Relaxed structures: Au2SnSb2

In Au2SnSb2, a fraction x of the Sn atoms was replaced by Pb. Every composition used one cell of 10 atoms with 2 of these sites, and the atoms and the lattice relaxed.

Au2SnSb2 (C2/m), relaxed in PBEsol (our DFT code):
{"group": "C2/m", "cell": {"a": 7.175, "b": 4.127, "c": 8.295, "beta": 106.99}, "sites": [["Au", "4i", 0.103, 0.5, 0.8094], ["Sb", "4i", 0.2074, 0, 0.6232], ["Sn", "2a", 0, 0, 0]]}

Au2SnSb2 (C2/m), relaxed in optPBE-vdW (VASP):
{"group": "C2/m", "cell": {"a": 7.31, "b": 4.223, "c": 8.567, "beta": 106.56}, "sites": [["Au", "4i", 0.103, 0.5, 0.8091], ["Sb", "4i", 0.2052, 0, 0.6153], ["Sn", "2a", 0, 0, 0]]}

Au2SnSb2 (C2/m), relaxed in r2SCAN (our DFT code):
{"group": "C2/m", "cell": {"a": 7.186, "b": 4.158, "c": 8.411, "beta": 106.57}, "sites": [["Au", "4i", 0.1032, 0.5, 0.8098], ["Sb", "4i", 0.2059, 0, 0.6176], ["Sn", "2a", 0, 0, 0]]}

Au2SnSb2 (C2/m), relaxed in HSE06 (our DFT code):
{"group": "C2/m", "cell": {"a": 7.211, "b": 4.171, "c": 8.324, "beta": 106.78}, "sites": [["Au", "4i", 0.1029, 0.5, 0.8092], ["Sb", "4i", 0.2054, 0, 0.618], ["Sn", "2a", 0, 0, 0]]}

Au4SnPbSb4 (C2/m), relaxed in optPBE-vdW (VASP):
{"group": "C2/m", "cell": {"a": 16.853, "b": 4.241, "c": 7.337, "beta": 98.37}, "sites": [["Au", "4i", 0.0984, 0, 0.6889], ["Au", "4i", 0.0998, 0.5, 0.2112], ["Pb", "2a", 0, 0, 0], ["Sb", "4i", 0.1911, 0.5, 0.9012], ["Sb", "4i", 0.1967, 0, 0.3943], ["Sn", "2d", 0, 0.5, 0.5]]}

Au4SnPbSb4 (C2/m), relaxed in r2SCAN (our DFT code):
{"group": "C2/m", "cell": {"a": 16.498, "b": 4.177, "c": 7.225, "beta": 98.39}, "sites": [["Au", "4i", 0.0979, 0, 0.6893], ["Au", "4i", 0.0996, 0.5, 0.2104], ["Pb", "2a", 0, 0, 0], ["Sb", "4i", 0.1896, 0.5, 0.8997], ["Sb", "4i", 0.1953, 0, 0.3949], ["Sn", "2d", 0, 0.5, 0.5]]}

Au4SnPbSb4 (C2/m), relaxed in HSE06 (our DFT code):
{"group": "C2/m", "cell": {"a": 16.54, "b": 4.204, "c": 7.15, "beta": 99.08}, "sites": [["Au", "4i", 0.0988, 0, 0.6882], ["Au", "4i", 0.1002, 0.5, 0.2116], ["Pb", "2a", 0, 0, 0], ["Sb", "4i", 0.1897, 0.5, 0.8997], ["Sb", "4i", 0.1967, 0, 0.3928], ["Sn", "2d", 0, 0.5, 0.5]]}

Au2PbSb2 (C2/m), relaxed in PBEsol (our DFT code):
{"group": "C2/m", "cell": {"a": 7.194, "b": 4.162, "c": 8.52, "beta": 106.24}, "sites": [["Au", "4i", 0.0978, 0.5, 0.7928], ["Pb", "2a", 0, 0, 0], ["Sb", "4i", 0.2073, 0, 0.6202]]}

Au2PbSb2 (C2/m), relaxed in HSE06 (our DFT code):
{"group": "C2/m", "cell": {"a": 7.185, "b": 4.161, "c": 8.742, "beta": 105.82}, "sites": [["Au", "4i", 0.0972, 0.5, 0.7916], ["Pb", "2a", 0, 0, 0], ["Sb", "4i", 0.203, 0, 0.6094]]}
